Relaxed structures: Pb3Sn2TiO9

Biaxial strain was applied to Pb3Sn2TiO9 in the (001) plane. Positive strain is tensile. Indices refer to the conventional cell of the ordered crystal (Pm). The atoms and the rest of the lattice relaxed, so that the only stress is the imposed one.

Pb3Sn2TiO9 (Pm), relaxed in PBEsol (VASP):
{"group": "Pm", "cell": {"a": 4.118, "b": 4.029, "c": 12.087, "beta": 90.64}, "sites": [["O", "1a", 0.553, 0, 0.8229], ["O", "1a", 0.5541, 0, 0.1462], ["O", "1a", 0.564, 0, 0.4887], ["O", "1b", 0.0207, 0.5, 0.1428], ["O", "1b", 0.0257, 0.5, 0.4839], ["O", "1b", 0.0495, 0.5, 0.8227], ["O", "1b", 0.5493, 0.5, 0.9839], ["O", "1b", 0.563, 0.5, 0.3256], ["O", "1b", 0.5676, 0.5, 0.6665], ["Pb", "1a", 0.9469, 0, 0.6815], ["Pb", "1a", 0.959, 0, 0.9997], ["Pb", "1a", 0.961, 0, 0.3417], ["Sn", "1b", 0.5098, 0.5, 0.158], ["Sn", "1b", 0.5133, 0.5, 0.4988], ["Ti", "1b", 0.4841, 0.5, 0.8301]]}

Pb3Sn2TiO9 (Pm), -0.8% biaxial strain in the (001) plane, relaxed in PBEsol (VASP):
{"group": "Pm", "cell": {"a": 4.085, "b": 3.997, "c": 12.185, "beta": 90.65}, "sites": [["O", "1a", 0.5453, 0, 0.1422], ["O", "1a", 0.551, 0, 0.8224], ["O", "1a", 0.5589, 0, 0.4856], ["O", "1b", 0.0198, 0.5, 0.141], ["O", "1b", 0.0259, 0.5, 0.4821], ["O", "1b", 0.0457, 0.5, 0.8225], ["O", "1b", 0.5432, 0.5, 0.9837], ["O", "1b", 0.5586, 0.5, 0.3255], ["O", "1b", 0.565, 0.5, 0.6664], ["Pb", "1a", 0.9539, 0, 0.6847], ["Pb", "1a", 0.9689, 0, 0.0016], ["Pb", "1a", 0.9698, 0, 0.3442], ["Sn", "1b", 0.5117, 0.5, 0.1594], ["Sn", "1b", 0.5159, 0.5, 0.5], ["Ti", "1b", 0.4875, 0.5, 0.8319]]}

Pb3Sn2TiO9 (Pm), +0.8% biaxial strain in the (001) plane, relaxed in PBEsol (VASP):
{"group": "Pm", "cell": {"a": 4.151, "b": 4.061, "c": 12.006, "beta": 90.65}, "sites": [["O", "1a", 0.5539, 0, 0.8232], ["O", "1a", 0.5583, 0, 0.1484], ["O", "1a", 0.5662, 0, 0.4903], ["O", "1b", 0.0216, 0.5, 0.1441], ["O", "1b", 0.026, 0.5, 0.4851], ["O", "1b", 0.0531, 0.5, 0.8228], ["O", "1b", 0.5541, 0.5, 0.984], ["O", "1b", 0.5667, 0.5, 0.3256], ["O", "1b", 0.5702, 0.5, 0.6666], ["Pb", "1a", 0.9418, 0, 0.6797], ["Pb", "1a", 0.9524, 0, 0.9988], ["Pb", "1a", 0.9556, 0, 0.3403], ["Sn", "1b", 0.5083, 0.5, 0.1573], ["Sn", "1b", 0.5113, 0.5, 0.498], ["Ti", "1b", 0.4816, 0.5, 0.829]]}

Pb3Sn2TiO9 (Pm), +1.6% biaxial strain in the (001) plane, relaxed in PBEsol (VASP):
{"group": "Pm", "cell": {"a": 4.184, "b": 4.093, "c": 11.931, "beta": 90.63}, "sites": [["O", "1a", 0.5549, 0, 0.8235], ["O", "1a", 0.5611, 0, 0.1501], ["O", "1a", 0.5677, 0, 0.4915], ["O", "1b", 0.0223, 0.5, 0.1455], ["O", "1b", 0.0264, 0.5, 0.4864], ["O", "1b", 0.0567, 0.5, 0.823], ["O", "1b", 0.5588, 0.5, 0.9842], ["O", "1b", 0.5706, 0.5, 0.3257], ["O", "1b", 0.573, 0.5, 0.6667], ["Pb", "1a", 0.9373, 0, 0.6778], ["Pb", "1a", 0.9462, 0, 0.9977], ["Pb", "1a", 0.9508, 0, 0.3387], ["Sn", "1b", 0.5064, 0.5, 0.1567], ["Sn", "1b", 0.5093, 0.5, 0.4974], ["Ti", "1b", 0.4795, 0.5, 0.8282]]}

Pb3Sn2TiO9 (Pm), +1.6% biaxial strain in the (001) plane, other dimensions held, relaxed in PBEsol (VASP):
{"group": "Pm", "cell": {"a": 4.184, "b": 4.093, "c": 12.087, "beta": 90.65}, "sites": [["O", "1a", 0.5556, 0, 0.8231], ["O", "1a", 0.5587, 0, 0.1479], ["O", "1a", 0.5676, 0, 0.4902], ["O", "1b", 0.0223, 0.5, 0.1429], ["O", "1b", 0.0274, 0.5, 0.484], ["O", "1b", 0.0578, 0.5, 0.8225], ["O", "1b", 0.5549, 0.5, 0.9838], ["O", "1b", 0.5685, 0.5, 0.3254], ["O", "1b", 0.5728, 0.5, 0.6663], ["Pb", "1a", 0.9357, 0, 0.6807], ["Pb", "1a", 0.9477, 0, 0], ["Pb", "1a", 0.9517, 0, 0.3417], ["Sn", "1b", 0.5079, 0.5, 0.1572], ["Sn", "1b", 0.5115, 0.5, 0.498], ["Ti", "1b", 0.4809, 0.5, 0.8293]]}
